Crystal record: Mn3Os (Pm-3n)

Mn3Os was built from Cr3Ir (Pm-3n) by replacing Cr by Mn, then replacing Ir by Os.

How was it computed?
We optimised the atoms and lattice with plane-wave r2SCAN in our DFT code, keeping the symmetry. We then ran PBEsol+SOC (VASP) on the result. For comparison we relaxed it with PBEsol (our DFT code).

Computing times, on virtual CPUs of a shared AMD EPYC server
Method | k-points | One run
r2SCAN (our DFT code) | 8×8×8 | 63 s on 1 CPU
r2SCAN (VASP) | 8×8×8 | not given
PBEsol (our DFT code) | 8×8×8 | 37 s on 1 CPU
PBEsol+SOC (VASP) | 8×8×8 | not given
OFR2 (VASP) | 8×8×8 | not given
LAK (VASP) | 8×8×8 | not given
PBEsol+DMFT (w2dynamics) | 12×12×12 | not given
One run is the wall time to compute the 8-atom cell from scratch, at fixed geometry with those k-points, plus any analysis of its bands, orbitals and charges, which differs between methods. DMFT's k-points and times are for primitive cells, which can have fewer atoms, and one run covers its bands and all the iterations of its loop.

r2SCAN tends to overstate a metal's moments. The formation energy's elemental references include antiferromagnetic fcc Mn. The spins were started parallel, and another order may lie lower.

Where are the atoms?
The crystal is cubic (Pm-3n). Its primitive cell in JSON:
{"lattice_angstrom": [[4.6466, 0.0, 0.0], [0.0, 4.6466, 0.0], [0.0, 0.0, 4.6466]], "species": ["Mn", "Mn", "Mn", "Mn", "Mn", "Mn", "Os", "Os"], "fractional": [[0.25, 0.0, 0.5], [0.75, 0.0, 0.5], [0.5, 0.75, 0.0], [0.5, 0.25, 0.0], [0.0, 0.5, 0.75], [0.0, 0.5, 0.25], [0.0, 0.0, 0.0], [0.5, 0.5, 0.5]]}

What does the calculation predict?
Formation energy (eV/atom): PBEsol gives 0.046
Spin moment per atom (μB): PBEsol gives 0.75, PBEsol+SOC gives 1.20
Volume per atom (Å³): PBEsol gives 11.65
Bulk modulus (GPa): PBEsol gives 247

BLYP in the program VASP disagrees on the volume per atom, giving 12.87 Å³. The hybrid HSE06 in our DFT code has no result, as its electronic state failed the program's own checks. Dynamical mean-field theory (PBEsol+DMFT in w2dynamics; U = 6 eV and J = 0.76 eV on Mn d) describes the paramagnet at 600 K. Such results depend on U and J. The paramagnet is a metal whose quasiparticles are damped, so its mass enhancement is rough. It has a mass enhancement of 3.6 and unscreened d moments of up to 1.7 μB.

What is known of its stability?
At 0 K, r2SCAN finds no imaginary vibration at the zone centre. In r2SCAN it is unstable against its elements.